Relaxed structures: Zn2SeTe

In Zn2SeTe, every Zn atom was replaced by Mn, Cd or Hg. Each began in the structure of Zn2SeTe, and the atoms and the lattice relaxed within its symmetry.

Zn2SeTe (P3m1), relaxed in LAK (VASP):
{"group": "P3m1", "cell": {"a": 4.222, "c": 6.968}, "sites": [["Se", "1b", "1/3", "2/3", 0.3746], ["Te", "1c", "2/3", "1/3", 0.8722], ["Zn", "1b", "1/3", "2/3", 0.0166], ["Zn", "1c", "2/3", "1/3", 0.4866]]}

Mn2SeTe (P3m1), spin-polarized, not the ground state, relaxed in PBE (Quantum ESPRESSO):
{"group": "P3m1", "cell": {"a": 4.351, "c": 7.107}, "sites": [["Mn", "1b", "1/3", "2/3", 0.0205], ["Mn", "1c", "2/3", "1/3", 0.4788], ["Se", "1b", "1/3", "2/3", 0.3801], ["Te", "1c", "2/3", "1/3", 0.8706]]}

Mn2SeTe (P3m1), spin-polarized, not the ground state, relaxed in LAK (VASP):
{"group": "P3m1", "cell": {"a": 4.404, "c": 7.219}, "sites": [["Mn", "1b", "1/3", "2/3", 0.0195], ["Mn", "1c", "2/3", "1/3", 0.4814], ["Se", "1b", "1/3", "2/3", 0.3782], ["Te", "1c", "2/3", "1/3", 0.8709]]}

Mn2SeTe (P3m1), held on the lattice of Zn2SeTe, spin-polarized, relaxed in PBE (Quantum ESPRESSO):
{"group": "P3m1", "cell": {"a": 4.208, "c": 6.913}, "sites": [["Mn", "1b", "1/3", "2/3", 0.0236], ["Mn", "1c", "2/3", "1/3", 0.4764], ["Se", "1b", "1/3", "2/3", 0.3822], ["Te", "1c", "2/3", "1/3", 0.8678]]}

Mn2SeTe (P3m1), held on the lattice of Zn2SeTe, spin-polarized, relaxed in PBEsol (our DFT code):
{"group": "P3m1", "cell": {"a": 4.132, "c": 6.792}, "sites": [["Mn", "1b", "1/3", "2/3", 0.024], ["Mn", "1c", "2/3", "1/3", 0.4761], ["Se", "1b", "1/3", "2/3", 0.3825], ["Te", "1c", "2/3", "1/3", 0.8675]]}
